Relaxed structures: LiNbTe2

One point defect at a time was put into LiNbTe2: Te-on-Li antisite; Li-on-Nb antisite; Nb-on-Te antisite. The perfect cell has 32 atoms. Its lattice was held, and the atoms relaxed.

LiNbTe2 (P63/mmc), relaxed in PBEsol:
{"group": "P6_3/mmc", "cell": {"a": 3.724, "c": 14.672}, "sites": [["Li", "2a", 0, 0, 0], ["Nb", "2b", 0, 0, 0.25], ["Te", "4f", "1/3", "2/3", 0.129]]}

A neutral Te-on-Li antisite in LiNbTe2 (P63/mmc), 32-atom cell, spin-polarized, relaxed in PBEsol:
{"group": "P-3m1", "cell": {"a": 7.448, "c": 14.672}, "sites": [["Li", "1b", 0, 0, 0.5], ["Li", "3e", 0, 0.5, 0], ["Li", "3f", 0, 0.5, 0.5], ["Nb", "2c", 0, 0, 0.254], ["Nb", "6i", 0.0052, 0.5026, 0.7381], ["Te", "1a", 0, 0, 0], ["Te", "2d", "1/3", "2/3", 0.6162], ["Te", "2d", "1/3", "2/3", 0.864], ["Te", "6i", 0.1643, 0.3286, 0.3785], ["Te", "6i", 0.1761, 0.3522, 0.1415]]}

A neutral Li-on-Nb antisite in LiNbTe2 (P63/mmc), 32-atom cell, relaxed in PBEsol:
{"group": "P-6m2", "cell": {"a": 7.448, "c": 14.672}, "sites": [["Li", "1e", "2/3", "1/3", 0], ["Li", "2i", "2/3", "1/3", 0.2535], ["Li", "6n", 0.1644, 0.3287, 0.2481], ["Nb", "1f", "2/3", "1/3", 0.5], ["Nb", "3j", 0.1528, 0.3056, 0], ["Nb", "3k", 0.1665, 0.3331, 0.5], ["Te", "2g", 0, 0, 0.3792], ["Te", "2h", "1/3", "2/3", 0.1123], ["Te", "6n", 0.0009, 0.5004, 0.379], ["Te", "6n", 0.3372, 0.1686, 0.1258]]}

A neutral Nb-on-Te antisite in LiNbTe2 (P63/mmc), 32-atom cell, spin-polarized, relaxed in PBEsol:
32
Lattice="7.4484 0 0 -3.7242 6.4505 0 0 0 14.6722" pbc="T T T"
Li -1.777 3.171 0.079
Te 3.642 2.157 1.827
Te -1.914 5.435 1.827
Te 1.815 5.397 1.864
Nb 0.243 2.005 2.276
Nb 3.667 0.027 3.641
Nb 5.565 3.232 3.58
Nb 1.968 3.329 3.75
Nb 3.683 6.299 3.75
Te 0.008 2.14 5.332
Te 3.774 2.145 5.469
Te -1.838 5.326 5.469
Te 1.752 5.433 5.557
Li -0.002 0.043 7.297
Li -1.8 3.184 7.347
Li 1.819 3.197 7.297
Li 3.673 0.024 7.414
Te 1.834 1.086 9.225
Te 5.585 1.076 9.22
Te -0.006 4.293 9.22
Te 3.71 4.303 9.202
Nb 3.713 0.001 10.978
Nb 1.855 3.237 10.999
Nb 5.571 3.228 10.987
Nb 3.706 6.442 10.999
Te 1.849 1.077 12.755
Te 5.567 1.087 12.764
Te -0.024 4.303 12.764
Te 3.729 4.292 12.777
Li 7.408 0.006 14.544
Li 1.832 3.249 14.544
Li 3.687 0.016 14.594
